Trigonal BaRhCu2 from first principles

The starting structure is a calculated one from the Alexandria database (agm003191507).

Structure relaxed by r2SCAN in our DFT code. Relaxed separately: PBEsol (our DFT code).

Computing times, on virtual CPUs of a shared AMD EPYC server
Method | k-points | One run
r2SCAN (our DFT code) | 11×11×11 | 98 s on 1 CPU
PBEsol (our DFT code) | 11×11×11 | 51 s on 1 CPU
SCAN (VASP) | 11×11×11 | not given
HSE06 (our DFT code) | 9×9×9 | 61 s on 8 CPUs
HSE12s+SOC (our DFT code) | 9×9×9 | 4.1 min on 16 CPUs
One run is the wall time to compute the 4-atom cell from scratch, at fixed geometry with those k-points, plus any analysis of its bands, orbitals and charges, which differs between methods.

The plasma energy is the unscreened one, from the bands' slopes on the Fermi surface, which was sampled on a fine grid of its own, and not on the k-mesh. It is not the plasmon's energy, which is shifted by transitions between bands. Among metals that have been measured, Drude fits to optical data mostly come within 10% of such values for simple and noble metals. They are up to about 40% lower for transition metals and their compounds, and lower still for strongly correlated ones. The mean over directions is a root mean square, and can be far from the value in any one direction: here the values in the basal plane and along c differ by a factor of up to 2.2. The resistivity is only the part that phonons cause in a perfect, ordered crystal, by the Boltzmann equation with harmonic phonons and no thermal expansion. In tests, half of 74 compounds measured 1.1 to 2 times r2SCAN's value, or 1.2 to 2.1 times PBEsol's, in part from their defects. A quarter measured more, carbides often several times as much, and a few about a third less than was computed. The mean over directions is the inverse of the mean conductivity, and is near a polycrystal's value.

Trigonal, R3m (No. 160, hexagonal axes), with a = 4.317 Å, c = 16.199 Å
Cu 3a (0, 0, 0.5033), 3a (0, 0, 0.8183)
Rh 3a (0, 0, 0.1825)
Ba 3a (0, 0, 0.0010)

Formation energy (eV/atom): r2SCAN gives −0.123, PBEsol gives −0.059
Volume per atom (Å³): r2SCAN gives 21.78, PBEsol gives 21.14
Resistivity from phonons at 300 K (mean over directions), in μΩ cm: r2SCAN gives 12.4, PBEsol gives 13.2
Drude plasma energy (mean over directions), in eV: r2SCAN gives 4.30, PBEsol gives 4.22

It has no band gap in r2SCAN. It has none in HSE06 or HSE12s+SOC either. SOGGA11 in the program VASP disagrees on the volume per atom, giving 23.56 Å³.

At 0 K, r2SCAN finds no imaginary vibration in a supercell of 256 atoms.